Relaxed structures: AgTeO

Biaxial strain was applied to AgTeO in the (001) plane. Positive strain is tensile. Indices refer to the conventional cell of the ordered crystal (P1). The atoms and the rest of the lattice relaxed, so that the only stress is the imposed one.

AgTeO (P1), relaxed in PBEsol (our DFT code):
6
Lattice="-4.1974 0.0015 -0.0003 -0.2863 4.593 0.0009 2.4012 -1.4507 -6.0237" pbc="T T T"
Ag 1.885 3.006 -5.877
Te 0.623 0.612 -4.014
O 0.509 3.301 -4.006
O -0.893 0.608 -2.878
Ag -1.348 2.924 -2.25
Te -3.278 2.267 -0.464

AgTeO (P1), relaxed in r2SCAN (our DFT code):
6
Lattice="-4.3948 -0.0309 -0.0522 -0.2644 4.8022 0.19 2.4279 -1.7513 -5.839" pbc="T T T"
Te 0.563 0.394 -3.784
O 0.444 3.326 -3.744
O -0.876 0.375 -2.581
Ag -1.448 2.712 -2.212
Te -3.408 2.548 -0.315
Ag -0.202 0.061 -0.004

AgTeO (P1), relaxed in r2SCAN-L (VASP):
6
Lattice="-4.3912 -0.0418 -0.0524 -0.252 4.8487 0.2007 2.4221 -1.7741 -5.8229" pbc="T T T"
Te 0.574 0.386 -3.755
O 0.455 3.352 -3.712
O -0.877 0.364 -2.551
Ag -1.454 2.722 -2.247
Te -3.395 2.571 -0.3
Ag -0.201 0.074 -0.009

AgTeO (P1), -1% biaxial strain in the (001) plane, relaxed in PBEsol (our DFT code):
6
Lattice="-4.1553 0.0024 0.0146 -0.2845 4.5471 0 2.3998 -1.4341 -6.1123" pbc="T T T"
Ag 1.841 2.978 -5.98
Te 0.65 0.612 -4.069
O 0.536 3.254 -4.053
O -0.865 0.611 -2.929
Ag -1.335 2.901 -2.269
Te -3.235 2.244 -0.446

AgTeO (P1), -1% biaxial strain in the (001) plane, relaxed in r2SCAN (our DFT code):
6
Lattice="-4.3452 -0.0252 -0.03 -0.2669 4.7538 0.1844 2.434 -1.7351 -5.9408" pbc="T T T"
Te 0.594 0.399 -3.847
O 0.481 3.283 -3.799
O -0.852 0.38 -2.652
Ag -1.43 2.694 -2.226
Te -3.366 2.521 -0.299
Ag -0.239 0.052 -0.011

AgTeO (P1), -1% biaxial strain in the (001) plane, relaxed in r2SCAN-L (VASP):
6
Lattice="-4.3452 -0.038 -0.0305 -0.2528 4.7985 0.1997 2.429 -1.7625 -5.9174" pbc="T T T"
Te 0.606 0.387 -3.812
O 0.495 3.303 -3.757
O -0.85 0.363 -2.612
Ag -1.44 2.696 -2.258
Te -3.356 2.545 -0.28
Ag -0.239 0.071 -0.022

AgTeO (P1), -2% biaxial strain in the (001) plane, relaxed in PBEsol (our DFT code):
6
Lattice="-4.1136 0.0024 0.0248 -0.2817 4.5012 -0.0037 2.3903 -1.4138 -6.2033" pbc="T T T"
Ag 1.785 2.951 -6.094
Te 0.672 0.615 -4.128
O 0.558 3.209 -4.105
O -0.842 0.617 -2.981
Ag -1.319 2.882 -2.291
Te -3.189 2.217 -0.433

AgTeO (P1), -2% biaxial strain in the (001) plane, relaxed in r2SCAN (our DFT code):
6
Lattice="-4.3013 -0.0244 -0.008 -0.2648 4.705 0.1633 2.4395 -1.6964 -6.0344" pbc="T T T"
Te 0.623 0.421 -3.912
O 0.526 3.255 -3.865
O -0.829 0.404 -2.724
Ag -1.409 2.701 -2.239
Te -3.326 2.474 -0.293
Ag -0.283 0.027 -0.02

AgTeO (P1), -2% biaxial strain in the (001) plane, relaxed in r2SCAN-L (VASP):
6
Lattice="-4.3013 -0.0371 -0.0092 -0.2508 4.7498 0.1924 2.4337 -1.742 -6.0138" pbc="T T T"
Te 0.636 0.394 -3.875
O 0.536 3.262 -3.811
O -0.821 0.373 -2.675
Ag -1.422 2.682 -2.268
Te -3.317 2.51 -0.267
Ag -0.284 0.056 -0.034

AgTeO (P1), -3% biaxial strain in the (001) plane, relaxed in PBEsol (our DFT code):
6
Lattice="-4.0716 0.0024 0.0315 -0.2788 4.4552 0.0178 2.3766 -1.4276 -6.3043" pbc="T T T"
Ag 1.689 2.915 -6.231
Te 0.704 0.59 -4.178
O 0.58 3.136 -4.139
O -0.803 0.595 -3.019
Ag -1.306 2.815 -2.309
Te -3.141 2.221 -0.388

AgTeO (P1), -3% biaxial strain in the (001) plane, relaxed in r2SCAN (our DFT code):
6
Lattice="-4.2573 -0.0234 0.0146 -0.2626 4.6533 0.0763 2.4463 -1.5731 -6.1308" pbc="T T T"
Ag 1.896 3.007 -6.017
Te 0.636 0.516 -4.017
O 0.578 3.298 -3.998
O -0.83 0.509 -2.848
Ag -1.394 2.821 -2.29
Te -3.283 2.344 -0.348

AgTeO (P1), -3% biaxial strain in the (001) plane, relaxed in r2SCAN-L (VASP):
6
Lattice="-4.2573 -0.0364 0.0047 -0.2484 4.702 0.2062 2.4286 -1.7539 -6.1224" pbc="T T T"
Te 0.661 0.373 -3.94
O 0.565 3.193 -3.855
O -0.798 0.351 -2.74
Ag -1.407 2.632 -2.276
Te -3.273 2.499 -0.239
Ag -0.329 0.071 -0.054

AgTeO (P1), -3% biaxial strain in the (001) plane, other dimensions held, relaxed in PBEsol (our DFT code):
6
Lattice="-4.0716 0.0024 -0.0006 -0.2788 4.4552 0.0013 2.3291 -1.4083 -6.0235" pbc="T T T"
Ag 1.658 2.95 -6.006
Te 0.703 0.603 -3.989
O 0.523 3.137 -3.946
O -0.82 0.602 -2.849
Ag -1.348 2.813 -2.295
Te -3.148 2.229 -0.403

AgTeO (P1), -3% biaxial strain in the (001) plane, other dimensions held, relaxed in r2SCAN (our DFT code):
6
Lattice="-4.2579 -0.0252 -0.0514 -0.2612 4.6578 0.1793 2.3507 -1.7025 -5.8419" pbc="T T T"
Te 0.624 0.403 -3.765
O 0.476 3.181 -3.709
O -0.841 0.374 -2.585
Ag -1.458 2.637 -2.249
Te -3.278 2.479 -0.27
Ag -0.315 0.059 -0.096

AgTeO (P1), -3% biaxial strain in the (001) plane, other dimensions held, relaxed in r2SCAN-L (VASP):
6
Lattice="-4.2578 -0.0378 -0.0502 -0.2475 4.7014 0.1911 2.3481 -1.7253 -5.8259" pbc="T T T"
Te 0.631 0.397 -3.739
O 0.487 3.207 -3.682
O -0.846 0.36 -2.556
Ag -1.461 2.645 -2.281
Te -3.269 2.498 -0.261
Ag -0.3 0.072 -0.083
